Relaxed structures: LaYO3

In LaYO3, a fraction x of the Y atoms was replaced by Sc. Every composition used one cell of 10 atoms with 2 of these sites, and the atoms and the lattice relaxed.

LaScO3 (C2/m), relaxed in LDA:
{"group": "C2/m", "cell": {"a": 13.278, "b": 3.353, "c": 6.679, "beta": 111.38}, "sites": [["La", "4i", 0.1291, 0, 0.7737], ["O", "4i", 0.0631, 0, 0.3502], ["O", "4i", 0.1525, 0.5, 0.0192], ["O", "4i", 0.2264, 0.5, 0.6439], ["Sc", "4i", 0.1491, 0.5, 0.3191]]}
